Relaxed structures: MgCo3Al2

The outermost plane of Al on both faces of a (110) film of MgCo3Al2 was replaced by Ga, In or Tl. The film has 24 atoms in its cell. They relaxed, at the in-plane lattice that an earlier step gave it.

A (110) film of MgCo3Al2, about 8 Å thick, spin-polarized, relaxed in PBEsol:
24
Lattice="8.7385 0 0 0 4.0396 0 0 0 19.0599" pbc="T T F"
Mg 0 2.02 6.152
Al 3.028 2.02 6.338
Al 5.71 2.02 6.338
Co 1.752 0 6.646
Co 4.369 0 6.632
Co 6.987 0 6.646
Co 1.61 2.02 8.356
Co 7.128 2.02 8.356
Mg 0 0 8.542
Co 4.369 2.02 8.485
Al 2.961 0 8.632
Al 5.777 0 8.632
Al 2.961 2.02 10.428
Al 5.777 2.02 10.428
Mg 0 2.02 10.518
Co 4.369 0 10.575
Co 1.61 0 10.703
Co 7.128 0 10.703
Co 1.752 2.02 12.414
Co 4.369 2.02 12.428
Co 6.987 2.02 12.414
Al 3.028 0 12.722
Al 5.71 0 12.722
Mg 0 0 12.908

A (110) film of MgCo3Al2, about 8 Å thick, spin-polarized, relaxed in r2SCAN (doubtful):
24
Lattice="8.7385 0 0 0 4.0396 0 0 0 19.0599" pbc="T T F"
Mg 0 2.02 6.13
Al 3.031 2.02 6.404
Al 5.708 2.02 6.404
Co 1.647 0 6.596
Co 4.369 0 6.571
Co 7.091 0 6.596
Co 1.591 2.02 8.376
Co 7.148 2.02 8.376
Co 4.369 2.02 8.507
Mg 0 0 8.556
Al 2.976 0 8.594
Al 5.763 0 8.594
Mg 0 2.02 10.504
Al 2.976 2.02 10.466
Al 5.763 2.02 10.466
Co 4.369 0 10.553
Co 1.591 0 10.684
Co 7.148 0 10.684
Co 1.647 2.02 12.464
Co 4.369 2.02 12.489
Co 7.091 2.02 12.464
Al 3.031 0 12.656
Al 5.708 0 12.656
Mg 0 0 12.93

A (110) film of MgCo3Al2, about 8 Å thick, with Ga for the outermost Al, spin-polarized, relaxed in PBEsol:
24
Lattice="8.7385 0 0 0 4.0396 0 0 0 19.7557" pbc="T T F"
Mg 0 2.02 6.506
Ga 3.027 2.02 6.608
Ga 5.711 2.02 6.608
Co 1.805 0 7.002
Co 4.369 0 6.975
Co 6.933 0 7.002
Co 1.621 2.02 8.682
Co 7.118 2.02 8.682
Co 4.369 2.02 8.812
Mg 0 0 8.881
Al 2.966 0 9.003
Al 5.772 0 9.003
Al 2.966 2.02 10.752
Al 5.772 2.02 10.752
Co 4.369 0 10.943
Mg 0 2.02 10.874
Co 1.621 0 11.074
Co 7.118 0 11.074
Co 1.805 2.02 12.754
Co 4.369 2.02 12.781
Co 6.933 2.02 12.754
Ga 3.027 0 13.148
Ga 5.711 0 13.148
Mg 0 0 13.249

A (110) film of MgCo3Al2, about 8 Å thick, with Ga for the outermost Al, spin-polarized, relaxed in r2SCAN (doubtful):
24
Lattice="8.7385 0 0 0 4.0396 0 0 0 19.7557" pbc="T T F"
Mg 0 2.02 6.268
Ga 3.11 2.02 6.272
Ga 5.628 2.02 6.272
Co 4.369 0 6.863
Co 1.941 0 6.979
Co 6.798 0 6.979
Co 1.658 2.02 8.285
Co 7.08 2.02 8.285
Co 4.369 2.02 8.694
Mg 0 0 8.853
Al 2.996 0 9.061
Al 5.742 0 9.061
Al 2.996 2.02 10.695
Al 5.742 2.02 10.695
Mg 0 2.02 10.903
Co 4.369 0 11.062
Co 1.658 0 11.471
Co 7.08 0 11.471
Co 1.941 2.02 12.777
Co 6.798 2.02 12.777
Co 4.369 2.02 12.892
Mg 0 0 13.488
Ga 3.11 0 13.483
Ga 5.628 0 13.483

A (110) film of MgCo3Al2, about 8 Å thick, with In for the outermost Al, spin-polarized, relaxed in PBEsol:
24
Lattice="8.7385 0 0 0 4.0396 0 0 0 19.7557" pbc="T T F"
In 2.946 2.02 6.221
In 5.792 2.02 6.221
Mg 0 2.02 6.46
Co 4.369 0 7.016
Co 1.675 0 7.088
Co 7.063 0 7.088
Co 1.635 2.02 8.623
Co 7.104 2.02 8.623
Co 4.369 2.02 8.76
Mg 0 0 8.954
Al 2.985 0 9.016
Al 5.753 0 9.016
Al 2.985 2.02 10.739
Al 5.753 2.02 10.739
Mg 0 2.02 10.802
Co 4.369 0 10.995
Co 1.635 0 11.132
Co 7.104 0 11.132
Co 1.675 2.02 12.668
Co 4.369 2.02 12.74
Co 7.063 2.02 12.668
Mg 0 0 13.295
In 2.946 0 13.534
In 5.792 0 13.534

A (110) film of MgCo3Al2, about 8 Å thick, with In for the outermost Al, spin-polarized, relaxed in r2SCAN (doubtful):
24
Lattice="8.7385 0 0 0 4.0396 0 0 0 19.7557" pbc="T T F"
In 2.964 2.02 5.856
In 5.775 2.02 5.856
Mg 0 2.02 6.281
Co 4.369 0 6.864
Co 1.889 0 7.035
Co 6.85 0 7.035
Co 1.655 2.02 8.327
Co 7.083 2.02 8.327
Co 4.369 2.02 8.653
Mg 0 0 8.89
Al 3.003 0 9.075
Al 5.735 0 9.075
Al 3.003 2.02 10.681
Al 5.735 2.02 10.681
Mg 0 2.02 10.866
Co 4.369 0 11.103
Co 1.655 0 11.429
Co 7.083 0 11.429
Co 1.889 2.02 12.721
Co 6.85 2.02 12.721
Co 4.369 2.02 12.891
Mg 0 0 13.475
In 2.964 0 13.9
In 5.775 0 13.9

A (110) film of MgCo3Al2, about 8 Å thick, with Tl for the outermost Al, spin-polarized, relaxed in PBEsol:
24
Lattice="8.7385 0 0 0 4.0396 0 0 0 19.7557" pbc="T T F"
Tl 2.905 2.02 5.922
Tl 5.833 2.02 5.922
Mg 0 2.02 6.48
Co 4.369 0 7.019
Co 1.804 0 7.094
Co 6.934 0 7.094
Co 1.692 2.02 8.539
Co 7.046 2.02 8.539
Co 4.369 2.02 8.632
Mg 0 0 8.923
Al 3.001 0 9.07
Al 5.738 0 9.07
Al 3.001 2.02 10.686
Al 5.738 2.02 10.686
Mg 0 2.02 10.833
Co 4.369 0 11.123
Co 1.692 0 11.217
Co 7.046 0 11.217
Co 1.804 2.02 12.661
Co 4.369 2.02 12.737
Co 6.934 2.02 12.661
Mg 0 0 13.276
Tl 2.905 0 13.833
Tl 5.833 0 13.833
